Orthorhombic La2Sc2InGa2N7 from first principles

La2Sc2InGa2N7 was built from Y2Sc2In3N7 (Imm2; itself made from ScN by substitution) by replacing 66.7% of the In by Ga in an ordered pattern, then replacing Y by La.

Our DFT code relaxed the cell in r2SCAN, with our DFT code's soft PAW datasets, plane waves to 500 eV, Gaussian smearing of 0.02 eV. That geometry also served for the hybrid HSE06 (our DFT code). A copy was also relaxed with PBEsol (our DFT code).

Computing times, on virtual CPUs of a shared Intel Xeon (Granite Rapids) server
Method | k-points | One run
r2SCAN (our DFT code) | 8×8×8 | 3.5 min on 4 CPUs
r2SCAN (VASP) | 8×8×8 | not given
PBEsol (our DFT code) | 8×8×8 | 3.7 min on 2 CPUs
LAK (VASP) | 8×8×8 | not given
HSE06 (our DFT code) | 4×4×4 | 3.5 min on 4 CPUs
One run is the wall time to compute the 14-atom cell from scratch, at fixed geometry with those k-points, plus any analysis of its bands, orbitals and charges, which differs between methods.

A machine-learned potential finds that this structure, once disturbed, distorts and gains at least 150 meV per atom.

The crystal is orthorhombic (Imm2). Its primitive cell in POSCAR format:
La2Sc2InGa2N7
1.0
0 -3.2396 0
0 0 4.9231
-11.5258 1.6198 -2.4615
N Sc La In Ga
7 2 2 1 2
Direct
0.8694 0.3694 0.7388
0.7051 0.2051 0.4103
0.585 0.085 0.17
0.4183 0.9183 0.8366
0.2807 0.7807 0.5613
0.1442 0.6442 0.2884
0.9968 0.4968 0.9937
0.8588 0.8588 0.7176
0.7083 0.7083 0.4167
0.0022 0.0022 0.0044
0.2849 0.2849 0.5698
0.5761 0.5761 0.1522
0.4251 0.4251 0.8503
0.1451 0.1451 0.2902

Property | r2SCAN | HSE06 | PBEsol
Band gap (eV) | 0.85 | 1.54 | 0.52
Formation energy (eV/atom) | −0.912 | n/a | −0.840
Volume per atom (Å³) | 13.13 | n/a | 12.91
Harmonic-mean electron mass (m_e) | 0.827 | n/a | 0.913

In r2SCAN the gap is direct; the valence edge is mainly N p; the conduction edge is mainly Sc d and La d.

At 0 K, the machine-learned potential PET-OMAD-S finds it unstable, with imaginary vibration at the zone centre (down to 274i cm⁻¹).